Hexagonal Hf2V3Si from first principles

The starting structure is that of Sc2Fe3Si (P63/mmc), with Fe replaced by V, and Sc replaced by Hf.

VASP relaxed the atoms and the lattice in PBE, with PBE PAW potentials (Si, V_pv, Hf_pv), a 520 eV cutoff, Gaussian smearing of 0.1 eV and 6×6×3 k-points along the computed cell's own vectors. The spins are collinear and spin–orbit coupling is left out, so no moment has an orbital part. An atom's moment is the part within a sphere round it, so the atoms' moments needn't add up to the cell's.

Computing times, on virtual CPUs of a shared Intel Xeon server
Method | k-points | Work | Runs | Total CPU time
PBE (VASP) | 6×6×3 | 1 cell of 12 atoms, relaxed | 7 | 3.1 h
A total includes any relaxation, mostly from another method's geometry, and further runs for band edges, spin states, other properties or references, whose cells and meshes can differ.

The PBE formation energy is against the pure elements, each relaxed by the same method, and has no fitted corrections. In a test on known compounds, such values lay typically 0.05 eV per atom from measured enthalpies, and over 0.18 in one case of ten. It doesn't show whether the crystal is stable against other compounds.

The crystal is hexagonal (P63/mmc). Its 12-atom cell in fractional coordinates:
a, b, c = 5.125, 5.125, 8.52 Å; α, β, γ = 90°, 90°, 120°
Si 0 0 0.5
Si 0 0 0
V 0.1751 0.8249 0.25
V 0.1751 0.3502 0.25
V 0.6498 0.8249 0.25
V 0.8249 0.1751 0.75
V 0.8249 0.6498 0.75
V 0.3502 0.1751 0.75
Hf 0.3333 0.6667 0.9403
Hf 0.6667 0.3333 0.0597
Hf 0.6667 0.3333 0.4403
Hf 0.3333 0.6667 0.5597

Spin moments in μB, in the same order of atoms:
PBE: 0.00 0.00 0.00 0.00 0.00 0.00 0.00 0.00 0.00 0.00 0.00 0.00

Net spin moment of the 12-atom cell: PBE gives 0.00 μB
Formation energy: PBE gives −0.308 eV/atom
Volume: PBE gives 16.15 Å³ per atom

In PBE the state given has no atom with a moment of 0.1 μB or more, and no gap or one of under 0.1 eV. Its spins started with sizes of 2.5 μB on V. The crystal was first relaxed from a start with parallel spins, and two other patterns of signs were then tried at that geometry. Both ended with much the same moments as the first. An order that wasn't tried may lie lower. The relaxation kept the symmetry of the atoms and their starting spins. Any distortions of under 0.02 Å were then averaged out.